Relaxed structures: GeSi2

In GeSi2, one Ge atom in 8 was replaced by C, Ga or As. All runs used one cell of 24 atoms, in which the atoms and the lattice relaxed.

GeSi2 (P-3m1), relaxed in PBE (GPAW):
{"group": "P-3m1", "cell": {"a": 3.94, "c": 9.614}, "sites": [["Ge", "2c", 0, 0, 0.3705], ["Si", "2d", "1/3", "2/3", 0.0396], ["Si", "2d", "1/3", "2/3", 0.2857]]}

C substituting for Ge in GeSi2 (P-3m1), 1 in 8, relaxed in PBE (GPAW):
{"group": "P3m1", "cell": {"a": 7.737, "c": 9.428}, "sites": [["C", "1a", 0, 0, 0.6326], ["Ge", "1a", 0, 0, 0.408], ["Ge", "3d", 0.0017, 0.5009, 0.3692], ["Ge", "3d", 0.0019, 0.501, 0.6302], ["Si", "1b", "1/3", "2/3", 0.0184], ["Si", "1b", "1/3", "2/3", 0.2732], ["Si", "1c", "2/3", "1/3", 0.7163], ["Si", "1c", "2/3", "1/3", 0.9691], ["Si", "3d", 0.1444, 0.2888, 0.702], ["Si", "3d", 0.1618, 0.3236, 0.9513], ["Si", "3d", 0.325, 0.1625, 0.2956], ["Si", "3d", 0.3279, 0.1639, 0.0459]]}

Ga substituting for Ge in GeSi2 (P-3m1), 1 in 8, relaxed in PBE (GPAW):
{"group": "P3m1", "cell": {"a": 7.87, "c": 9.664}, "sites": [["Ga", "1a", 0, 0, 0.626], ["Ge", "1a", 0, 0, 0.3714], ["Ge", "3d", 0.0016, 0.5008, 0.6292], ["Ge", "3d", 0.5005, 0.0011, 0.3713], ["Si", "1b", "1/3", "2/3", 0.0435], ["Si", "1b", "1/3", "2/3", 0.2877], ["Si", "1c", "2/3", "1/3", 0.7135], ["Si", "1c", "2/3", "1/3", 0.9581], ["Si", "3d", 0.1664, 0.3328, 0.7164], ["Si", "3d", 0.1676, 0.3352, 0.9606], ["Si", "3d", 0.332, 0.166, 0.2836], ["Si", "3d", 0.3343, 0.1672, 0.0388]]}

As substituting for Ge in GeSi2 (P-3m1), 1 in 8, relaxed in PBE (GPAW):
{"group": "P3m1", "cell": {"a": 7.875, "c": 9.61}, "sites": [["As", "1a", 0, 0, 0.6305], ["Ge", "1a", 0, 0, 0.3656], ["Ge", "3d", 0.0016, 0.5008, 0.3695], ["Ge", "3d", 0.5014, 0.0028, 0.628], ["Si", "1b", "1/3", "2/3", 0.0369], ["Si", "1b", "1/3", "2/3", 0.2833], ["Si", "1c", "2/3", "1/3", 0.7172], ["Si", "1c", "2/3", "1/3", 0.9627], ["Si", "3d", 0.166, 0.3321, 0.9617], ["Si", "3d", 0.1694, 0.3388, 0.7162], ["Si", "3d", 0.3334, 0.1667, 0.0398], ["Si", "3d", 0.3356, 0.1678, 0.286]]}
